Relaxed structures: Hf7TiC2N2

In Hf7TiC2N2, every Ti atom was replaced by Al, Si, Zr or Nb. Each began in the structure of Hf7TiC2N2, and the atoms and the lattice relaxed within its symmetry.

Hf7TiC2N2 (Pmm2), relaxed in PBEsol (VASP):
{"group": "Pmm2", "cell": {"a": 3.243, "b": 7.556, "c": 7.404}, "sites": [["C", "1b", 0, 0.5, 0.5108], ["C", "1c", 0.5, 0, 0.5009], ["Hf", "1c", 0.5, 0, 0.2022], ["Hf", "1c", 0.5, 0, 0.7992], ["Hf", "1d", 0.5, 0.5, 0.2957], ["Hf", "2g", 0, 0.2054, 0.5064], ["Hf", "2g", 0, 0.2978, 0.9928], ["N", "1a", 0, 0, 0.0026], ["N", "1d", 0.5, 0.5, 0.9899], ["Ti", "1d", 0.5, 0.5, 0.7003]]}

Hf7TiC2N2 (Pmm2), relaxed in BEEF-vdW (VASP):
{"group": "Pmm2", "cell": {"a": 3.278, "b": 7.631, "c": 7.481}, "sites": [["C", "1b", 0, 0.5, 0.5105], ["C", "1c", 0.5, 0, 0.5009], ["Hf", "1c", 0.5, 0, 0.203], ["Hf", "1c", 0.5, 0, 0.7986], ["Hf", "1d", 0.5, 0.5, 0.2958], ["Hf", "2g", 0, 0.2056, 0.5066], ["Hf", "2g", 0, 0.2974, 0.9928], ["N", "1a", 0, 0, 0.003], ["N", "1d", 0.5, 0.5, 0.9896], ["Ti", "1d", 0.5, 0.5, 0.6996]]}

Hf7AlC2N2 (Pmm2), relaxed in PBEsol (VASP):
{"group": "Pmm2", "cell": {"a": 3.248, "b": 7.544, "c": 7.354}, "sites": [["Al", "1d", 0.5, 0.5, 0.6941], ["C", "1b", 0, 0.5, 0.5145], ["C", "1c", 0.5, 0, 0.505], ["Hf", "1c", 0.5, 0, 0.2045], ["Hf", "1c", 0.5, 0, 0.8016], ["Hf", "1d", 0.5, 0.5, 0.2931], ["Hf", "2g", 0, 0.2056, 0.5095], ["Hf", "2g", 0, 0.2973, 0.993], ["N", "1a", 0, 0, 0.0082], ["N", "1d", 0.5, 0.5, 0.9739]]}

Hf7AlC2N2 (Pmm2), relaxed in BEEF-vdW (VASP):
{"group": "Pmm2", "cell": {"a": 3.281, "b": 7.623, "c": 7.421}, "sites": [["Al", "1d", 0.5, 0.5, 0.6929], ["C", "1b", 0, 0.5, 0.5188], ["C", "1c", 0.5, 0, 0.505], ["Hf", "1c", 0.5, 0, 0.2053], ["Hf", "1c", 0.5, 0, 0.8012], ["Hf", "1d", 0.5, 0.5, 0.2922], ["Hf", "2g", 0, 0.206, 0.5103], ["Hf", "2g", 0, 0.2969, 0.9929], ["N", "1a", 0, 0, 0.0092], ["N", "1d", 0.5, 0.5, 0.9691]]}

Hf7SiC2N2 (Pmm2), unstable to distortion according to a learned potential, relaxed in PBEsol (VASP):
{"group": "Pmm2", "cell": {"a": 3.206, "b": 7.494, "c": 7.587}, "sites": [["C", "1b", 0, 0.5, 0.4911], ["C", "1c", 0.5, 0, 0.5124], ["Hf", "1c", 0.5, 0, 0.2103], ["Hf", "1c", 0.5, 0, 0.8092], ["Hf", "1d", 0.5, 0.5, 0.2887], ["Hf", "2g", 0, 0.2051, 0.5201], ["Hf", "2g", 0, 0.2996, 0.9869], ["N", "1a", 0, 0, 0.0164], ["N", "1d", 0.5, 0.5, 0.0037], ["Si", "1d", 0.5, 0.5, 0.6544]]}

Hf7SiC2N2 (Pmm2), unstable to distortion according to a learned potential, relaxed in BEEF-vdW (VASP):
{"group": "Pmm2", "cell": {"a": 3.237, "b": 7.571, "c": 7.697}, "sites": [["C", "1b", 0, 0.5, 0.4885], ["C", "1c", 0.5, 0, 0.514], ["Hf", "1c", 0.5, 0, 0.2121], ["Hf", "1c", 0.5, 0, 0.8105], ["Hf", "1d", 0.5, 0.5, 0.2873], ["Hf", "2g", 0, 0.2051, 0.5209], ["Hf", "2g", 0, 0.299, 0.9871], ["N", "1a", 0, 0, 0.0188], ["N", "1d", 0.5, 0.5, 0.005], ["Si", "1d", 0.5, 0.5, 0.6477]]}

Hf7ZrC2N2 (Pmm2), relaxed in PBEsol (VASP):
{"group": "Pmm2", "cell": {"a": 3.278, "b": 7.54, "c": 7.562}, "sites": [["C", "1b", 0, 0.5, 0.497], ["C", "1c", 0.5, 0, 0.5001], ["Hf", "1c", 0.5, 0, 0.2018], ["Hf", "1c", 0.5, 0, 0.7984], ["Hf", "1d", 0.5, 0.5, 0.2951], ["Hf", "2g", 0, 0.2031, 0.498], ["Hf", "2g", 0, 0.2959, 0.0017], ["N", "1a", 0, 0, 0.9994], ["N", "1d", 0.5, 0.5, 0.003], ["Zr", "1d", 0.5, 0.5, 0.7058]]}

Hf7ZrC2N2 (Pmm2), relaxed in BEEF-vdW (VASP):
{"group": "Pmm2", "cell": {"a": 3.313, "b": 7.616, "c": 7.638}, "sites": [["C", "1b", 0, 0.5, 0.4971], ["C", "1c", 0.5, 0, 0.5002], ["Hf", "1c", 0.5, 0, 0.2028], ["Hf", "1c", 0.5, 0, 0.7975], ["Hf", "1d", 0.5, 0.5, 0.2954], ["Hf", "2g", 0, 0.2032, 0.498], ["Hf", "2g", 0, 0.2954, 0.0016], ["N", "1a", 0, 0, 0.9992], ["N", "1d", 0.5, 0.5, 0.003], ["Zr", "1d", 0.5, 0.5, 0.7054]]}

Hf7NbC2N2 (Pmm2), relaxed in PBEsol (VASP):
{"group": "Pmm2", "cell": {"a": 3.243, "b": 7.556, "c": 7.455}, "sites": [["C", "1b", 0, 0.5, 0.5047], ["C", "1c", 0.5, 0, 0.5001], ["Hf", "1c", 0.5, 0, 0.2021], ["Hf", "1c", 0.5, 0, 0.7986], ["Hf", "1d", 0.5, 0.5, 0.2951], ["Hf", "2g", 0, 0.2045, 0.5059], ["Hf", "2g", 0, 0.2962, 0.9933], ["N", "1a", 0, 0, 0.0016], ["N", "1d", 0.5, 0.5, 0.9967], ["Nb", "1d", 0.5, 0.5, 0.7027]]}

Hf7NbC2N2 (Pmm2), relaxed in BEEF-vdW (VASP):
{"group": "Pmm2", "cell": {"a": 3.277, "b": 7.632, "c": 7.53}, "sites": [["C", "1b", 0, 0.5, 0.5043], ["C", "1c", 0.5, 0, 0.5001], ["Hf", "1c", 0.5, 0, 0.2029], ["Hf", "1c", 0.5, 0, 0.7978], ["Hf", "1d", 0.5, 0.5, 0.2955], ["Hf", "2g", 0, 0.2046, 0.5059], ["Hf", "2g", 0, 0.2957, 0.9932], ["N", "1a", 0, 0, 0.0019], ["N", "1d", 0.5, 0.5, 0.9969], ["Nb", "1d", 0.5, 0.5, 0.7022]]}
